Crystal record: B4AsP3 (Cm)

This crystal was built from BAs (F-43m) by relaxing it anew from the wurtzite structure, then replacing 75% of the As by P in an ordered pattern.

The geometry is from HSE06 (our DFT code, 420 eV cutoff) under symmetry constraints. Single-point runs followed with RPA@r2SCAN (VASP). Values from r2SCAN (our DFT code) follow a separate relaxation.

Computing times, on virtual CPUs of a shared AMD EPYC server
Method | k-points | One run
HSE06 (our DFT code) | 5×5×5 | 1.7 min on 1 CPU
r2SCAN (our DFT code) | 8×8×8 | 1.9 min on 1 CPU
mBJ (VASP) | 8×8×8 | not given
HISS (our DFT code) | 5×5×5 | 89 s on 1 CPU
RPA@r2SCAN (VASP) | n/a | not given
One run is the wall time to compute the 8-atom cell from scratch, at fixed geometry with those k-points, plus any analysis of its bands, orbitals and charges, which differs between methods. Semilocal runs correct the energies, forces and stresses of HSE06 (our DFT code) and HISS (our DFT code) for a coarse k-mesh, and a single run's time leaves them out. The RPA's time for a cell covers about twenty starts of its program, on the primitive cell and several k-meshes, which count as one run.

The formation energy's elemental references include orthorhombic P. The RPA's numerical error is about 5 meV per atom in a crystal with a clear gap and 15 in one without, or at times three times that, so it doesn't resolve smaller differences. The HSE06 k-mesh is coarse, which can put its gap about 0.05 eV off.

The crystal is monoclinic (Cm). Its primitive cell in extended XYZ format, in Å:
8
Lattice="1.6129 2.7937 0 4.8404 -2.7946 0.0017 -3.2281 0.0013 -5.3487" pbc="T T T"
B 1.572 -0.907 -5.335
B 0.04 1.839 -5.298
B 3.222 -1.86 -2.664
B 1.616 0.93 -2.725
P 1.61 -0.93 -3.36
P 0.001 1.862 -3.33
P 3.22 -1.859 -0.659
As 1.62 0.927 -0.67

Property | Method and value
Band gap (eV) | HSE06 gives 1.67, r2SCAN gives 1.22
Formation energy (eV/atom) | HSE06 gives −0.375, r2SCAN gives −0.365, RPA@r2SCAN gives −0.397
Volume per atom (Å³) | HSE06 gives 12.05, r2SCAN gives 12.15
Harmonic-mean hole mass (m_e) | r2SCAN gives 0.33

In HSE06 the gap is indirect. The tight-binding model GFN1-xTB disagrees on the band gap, giving 2.29 eV. The cohesive energies that follow leave out zero-point motion and spin-orbit coupling. Auxiliary-field quantum Monte Carlo (AFQMC, in our DFT code with VASP) gives a cohesive energy of 5.07 ± 0.05 eV/atom at the HSE06 geometry, while PBEsol gives 5.54, r2SCAN gives 5.08, Hartree-Fock gives 3.21 and the RPA on Hartree-Fock's orbitals gives 4.73.

At 0 K, HSE06 finds no imaginary vibration at the zone centre. Its HSE06 energy of mixing from BAs and BP in the P63mc structure is +14 meV/atom. In RPA@r2SCAN (VASP), at the HSE06 geometry, this crystal's energy of mixing from BAs and BP in the P63mc structure is 15.0 meV/atom.